Crystal record: Ta3Co3Cu4 (P3m1)

Ta3Co3Cu4 was built from Ti3Co3Cu4 (P3m1; itself made from Ti by substitution) by replacing Ti by Ta.

Structure relaxed by PBEsol in the program VASP. Also run on that structure: r2SCAN (VASP). Relaxed separately: the machine-learned potential PET-OMat-S.

Computing times, on virtual CPUs of a shared Intel Xeon server
Method | k-points | One run
PBEsol (VASP) | 14×14×2 | not given
r2SCAN (VASP) | 14×14×2 | not given
PET-OMat-S | n/a | under 1 s on 1 CPU
PBEsol+DMFT (w2dynamics) | 16×16×2 | 13 min on 16 CPUs
One run is the wall time to compute the 10-atom cell from scratch, at fixed geometry with those k-points, plus any analysis of its bands, orbitals and charges, which differs between methods. DMFT's k-points and times are for primitive cells, which can have fewer atoms, and one run covers its bands and all the iterations of its loop.

The density of states is a broadened average over interpolated bands, and can be 20% or more from the value at the Fermi level itself. The spins were started parallel, and another order may lie lower.

The crystal is trigonal (P3m1). Its primitive cell in fractional coordinates:
a, b, c = 2.687, 2.687, 21.434 Å; α, β, γ = 90°, 90°, 120°
Ta 0.3333 0.6667 0.054
Ta 0.3333 0.6667 0.441
Ta 0.3333 0.6667 0.6566
Co 0.6667 0.3333 0.1571
Co 0.3333 0.6667 0.2417
Co 0.3333 0.6667 0.8554
Cu 0.6667 0.3333 0.3347
Cu 0.6667 0.3333 0.5488
Cu 0.6667 0.3333 0.7631
Cu 0.6667 0.3333 0.9476

At 0 K, PET-OMat-S finds no imaginary vibration at the zone centre. In PBEsol it is unstable against its elements.

Property | PBEsol | PET-OMat-S | r2SCAN
Formation energy (eV/atom) | 0.293 | 0.269 | n/a
Spin moment per atom (μB) | 0.46 | n/a | 0.52
Volume per atom (Å³) | 13.40 | 13.86 | n/a
Bulk modulus (GPa) | n/a | 155 | n/a
Density of states at E_F (states/eV per atom) | 0.94 | n/a | 0.70

It has no band gap in PBEsol, and the states at the Fermi level are mainly Co d and Ta d. Dynamical mean-field theory (PBEsol+DMFT in w2dynamics; U = 7.3 eV and J = 0.88 eV on Co d) describes the paramagnet at 600 K. Such results depend on U and J. The paramagnet is a metal whose quasiparticles are damped, so its mass enhancement is rough. It has a mass enhancement of 2.4 and unscreened d moments of up to 1.3 μB.